Relaxed structures: PdHF6

In PdHF6, every F atom was replaced by Cl or Br. Each began in the structure of PdHF6, and the atoms and the lattice relaxed within its symmetry.

PdHF6 (C2/m), relaxed in rev-vdW-DF2 (Quantum ESPRESSO):
{"group": "C2/m", "cell": {"a": 5.06, "b": 8.414, "c": 5.221, "beta": 117.75}, "sites": [["F", "4i", 0.0674, 0.5, 0.7447], ["F", "8j", 0.0421, 0.1584, 0.7644], ["H", "2d", 0, 0.5, 0.5], ["Pd", "2a", 0, 0, 0]]}

PdHF6 (C2/m), relaxed in vdW-DF (SIESTA):
{"group": "C2/m", "cell": {"a": 5.071, "b": 8.562, "c": 5.301, "beta": 117.89}, "sites": [["F", "4i", 0.0616, 0.5, 0.7411], ["F", "8j", 0.0438, 0.1579, 0.7659], ["H", "2d", 0, 0.5, 0.5], ["Pd", "2a", 0, 0, 0]]}

PdHCl6 (C2/m), unstable to distortion according to a learned potential, relaxed in rev-vdW-DF2 (Quantum ESPRESSO):
{"group": "C2/m", "cell": {"a": 6.116, "b": 10.197, "c": 5.922, "beta": 112.28}, "sites": [["Cl", "4i", 0.2189, 0, 0.7476], ["Cl", "8j", 0.2494, 0.1609, 0.2427], ["H", "2c", 0, 0, 0.5], ["Pd", "2a", 0, 0, 0]]}

PdHCl6 (C2/m), unstable to distortion according to a learned potential, relaxed in vdW-DF (SIESTA):
{"group": "C2/m", "cell": {"a": 6.406, "b": 10.769, "c": 6.185, "beta": 114.62}, "sites": [["Cl", "4i", 0.2099, 0, 0.7546], ["Cl", "8j", 0.2493, 0.3448, 0.7563], ["H", "2c", 0, 0, 0.5], ["Pd", "2a", 0, 0, 0]]}

PdHBr6 (C2/m), unstable to distortion according to a learned potential, relaxed in rev-vdW-DF2 (Quantum ESPRESSO):
{"group": "C2/m", "cell": {"a": 6.522, "b": 11.365, "c": 6.321, "beta": 117.56}, "sites": [["Br", "4i", 0.2323, 0, 0.7764], ["Br", "8j", 0.2484, 0.1605, 0.2635], ["H", "2c", 0, 0, 0.5], ["Pd", "2a", 0, 0, 0]]}

PdHBr6 (C2/m), unstable to distortion according to a learned potential, relaxed in vdW-DF (SIESTA):
{"group": "C2/m", "cell": {"a": 6.966, "b": 11.756, "c": 6.56, "beta": 118.55}, "sites": [["Br", "4i", 0.2198, 0, 0.7769], ["Br", "8j", 0.2446, 0.1573, 0.2632], ["H", "2c", 0, 0, 0.5], ["Pd", "2a", 0, 0, 0]]}
